Relaxed structures: MgY2Ag5

One point defect at a time was put into MgY2Ag5: Ag-on-Mg antisite; Ag vacancy (next to 8 Ag, 4 Mg and 2 Y); Ag vacancy (next to 8 Ag, 2 Mg and 4 Y). The perfect cell has 32 atoms. Its lattice was held, and the atoms relaxed.

MgY2Ag5 (I4/mmm), relaxed in r2SCAN:
{"group": "I4/mmm", "cell": {"a": 4.986, "c": 13.388}, "sites": [["Ag", "2b", 0, 0, 0.5], ["Ag", "8g", 0, 0.5, 0.1105], ["Mg", "2a", 0, 0, 0], ["Y", "4e", 0, 0, 0.2593]]}

A neutral Ag-on-Mg antisite in MgY2Ag5 (I4/mmm), 32-atom cell, relaxed in r2SCAN:
{"group": "I4/mmm", "cell": {"a": 7.051, "c": 26.775}, "sites": [["Ag", "2a", 0, 0, 0], ["Ag", "4c", 0, 0.5, 0], ["Ag", "4e", 0, 0, 0.2502], ["Ag", "16m", 0.249, 0.249, 0.0546], ["Ag", "16m", 0.249, 0.249, 0.1944], ["Mg", "2b", 0, 0, 0.5], ["Mg", "4d", 0, 0.5, 0.25], ["Y", "4e", 0, 0, 0.1272], ["Y", "4e", 0, 0, 0.3715], ["Y", "8g", 0, 0.5, 0.1206]]}

A neutral Ag-on-Mg antisite in MgY2Ag5 (I4/mmm), 32-atom cell, relaxed in PBEsol:
{"group": "I4/mmm", "cell": {"a": 6.969, "c": 26.523}, "sites": [["Ag", "2a", 0, 0, 0], ["Ag", "4c", 0, 0.5, 0], ["Ag", "4e", 0, 0, 0.2504], ["Ag", "16m", 0.2487, 0.2487, 0.0546], ["Ag", "16m", 0.2487, 0.2487, 0.1942], ["Mg", "2b", 0, 0, 0.5], ["Mg", "4d", 0, 0.5, 0.25], ["Y", "4e", 0, 0, 0.1269], ["Y", "4e", 0, 0, 0.3714], ["Y", "8g", 0, 0.5, 0.1203]]}

A neutral Ag vacancy (next to 8 Ag, 4 Mg and 2 Y) in MgY2Ag5 (I4/mmm), 32-atom cell, relaxed in r2SCAN:
{"group": "I4/mmm", "cell": {"a": 7.051, "c": 26.775}, "sites": [["Ag", "2a", 0, 0, 0], ["Ag", "4d", 0, 0.5, 0.25], ["Ag", "16m", 0.2431, 0.2431, 0.4462], ["Ag", "16m", 0.2484, 0.2484, 0.1944], ["Mg", "4c", 0, 0.5, 0], ["Mg", "4e", 0, 0, 0.2501], ["Y", "4e", 0, 0, 0.1177], ["Y", "4e", 0, 0, 0.3802], ["Y", "8g", 0, 0.5, 0.1293]]}

A neutral Ag vacancy (next to 8 Ag, 4 Mg and 2 Y) in MgY2Ag5 (I4/mmm), 32-atom cell, relaxed in PBEsol:
{"group": "I4/mmm", "cell": {"a": 6.969, "c": 26.523}, "sites": [["Ag", "2a", 0, 0, 0], ["Ag", "4d", 0, 0.5, 0.25], ["Ag", "16m", 0.2415, 0.2415, 0.4461], ["Ag", "16m", 0.2478, 0.2478, 0.1943], ["Mg", "4c", 0, 0.5, 0], ["Mg", "4e", 0, 0, 0.2502], ["Y", "4e", 0, 0, 0.117], ["Y", "4e", 0, 0, 0.3796], ["Y", "8g", 0, 0.5, 0.1294]]}

A neutral Ag vacancy (next to 8 Ag, 2 Mg and 4 Y) in MgY2Ag5 (I4/mmm), 32-atom cell, relaxed in r2SCAN:
31
Lattice="-4.9858 -4.9858 0 4.9858 -4.9858 0 0 4.9858 13.3875" pbc="T T T"
Ag -2.493 -7.458 0.011
Ag -2.493 -2.513 0.011
Ag -2.493 -4.986 1.437
Ag 0 -7.479 1.478
Ag 2.493 -4.986 1.519
Ag 0 -2.493 1.478
Y -2.493 -2.511 3.249
Y 2.493 -2.475 3.249
Y -0.035 -4.986 3.467
Y 0.035 0 3.467
Ag 2.493 -4.986 5.069
Ag 0 -7.479 5.252
Ag -2.493 -4.986 5.3
Ag 0 -2.493 5.252
Ag 0.119 -4.986 6.687
Ag -0.119 0 6.687
Mg 2.493 -2.791 6.818
Mg -2.493 -2.195 6.818
Ag 2.493 0 8.118
Ag 0 -2.493 8.169
Ag 0 2.493 8.169
Y 0.124 -4.986 9.82
Y -0.124 0 9.82
Y -2.493 -2.61 10.204
Y 2.493 -2.375 10.204
Ag -2.493 0 11.809
Ag 0 -2.493 11.9
Ag 0 2.493 11.9
Ag 2.493 0 11.957
Mg 0 -4.986 13.354
Mg 0 0 13.354

A neutral Ag vacancy (next to 8 Ag, 2 Mg and 4 Y) in MgY2Ag5 (I4/mmm), 32-atom cell, relaxed in PBEsol:
31
Lattice="-4.9281 -4.9281 0 4.9281 -4.9281 0 0 4.9281 13.2613" pbc="T T T"
Ag -2.464 -7.381 0.008
Ag -2.464 -2.476 0.008
Ag -2.464 -4.928 1.426
Ag 0 -7.392 1.466
Ag 2.464 -4.928 1.512
Ag 0 -2.464 1.466
Y -2.464 -2.485 3.214
Y 2.464 -2.443 3.214
Y -0.04 -4.928 3.437
Y 0.04 0 3.437
Ag 2.464 -4.928 5.007
Ag 0 -7.392 5.2
Ag -2.464 -4.928 5.248
Ag 0 -2.464 5.2
Ag 0.114 -4.928 6.627
Ag -0.114 0 6.627
Mg 2.464 -2.763 6.753
Mg -2.464 -2.165 6.753
Ag 2.464 0 8.044
Ag 0 -2.464 8.097
Ag 0 2.464 8.097
Y 0.114 -4.928 9.732
Y -0.114 0 9.732
Y -2.464 -2.57 10.103
Y 2.464 -2.358 10.103
Ag -2.464 0 11.718
Ag 0 -2.464 11.78
Ag 2.464 0 11.831
Ag 0 2.464 11.78
Mg -0.005 -4.928 13.232
Mg 0.005 0 13.232
